Hexagonal Zr3AuAl3Si2 from first principles

Zr3AuAl3Si2 was derived from Zr3PtAl3Si2 (P-62m) by replacing Pt by Au.

How was it computed?
The DFT code relaxed the cell in PBEsol, with the DFT code's soft PAW datasets, plane waves to 420 eV, Gaussian smearing of 0.1 eV. A copy was also relaxed with the hybrid HSE06 and the hybrid HSE12s+SOC.

Computing times, on virtual CPUs of a shared AMD EPYC server
Method | k-points | One run
PBEsol | 5×5×8 | 21 s on 1 CPU
r2SCAN | 5×5×8 | 26 s on 1 CPU
HSE06 | 5×5×8 | 40 s on 4 CPUs
HSE12s+SOC | 5×5×8 | 2.7 min on 16 CPUs
One run is the wall time to compute the 9-atom cell from scratch, at fixed geometry with those k-points, plus any analysis of its bands, orbitals and charges, which differs between methods.

HSE06 tends to make a metal's bands too wide and its moments too large, so a GGA is often nearer to measurement. HSE12s+SOC tends to make a metal's bands too wide and its moments too large, so a GGA is often nearer to measurement. HSE12s is a refit of the screened hybrid HSE06, with more exact exchange of half the range. The density of states is a broadened average over interpolated bands, and can be 20% or more from the value at the Fermi level itself.

Where are the atoms?
The crystal is hexagonal (P-62m). Its primitive cell in JSON:
{"lattice_angstrom": [[6.8351, 0.0, 0.0], [-3.4175, 5.9194, 0.0], [0.0, 0.0, 3.793]], "species": ["Al", "Al", "Al", "Si", "Si", "Zr", "Zr", "Zr", "Au"], "fractional": [[0.7395, 0.0, 0.5], [0.2605, 0.2605, 0.5], [0.0, 0.7395, 0.5], [0.3333, 0.6667, 0.5], [0.6667, 0.3333, 0.5], [0.407, 0.0, 0.0], [0.593, 0.593, 0.0], [0.0, 0.407, 0.0], [0.0, 0.0, 0.0]]}

What does the calculation predict?
Method | Formation energy (eV/atom) | Volume per atom (Å³) | Bulk modulus (GPa) | Density of states at E_F (states/eV per atom)
PBEsol | −0.686 | 17.05 | 138 | 0.60
HSE06 | −0.681 | 17.28 | 138 | 0.40
HSE12s+SOC | n/a | 17.23 | n/a | 0.43

It has no band gap in PBEsol, and the states at the Fermi level are mainly Zr d. It has none in HSE06 or HSE12s+SOC either.

What is known of its stability?
At 0 K, PBEsol finds no imaginary vibration in a supercell of 108 atoms.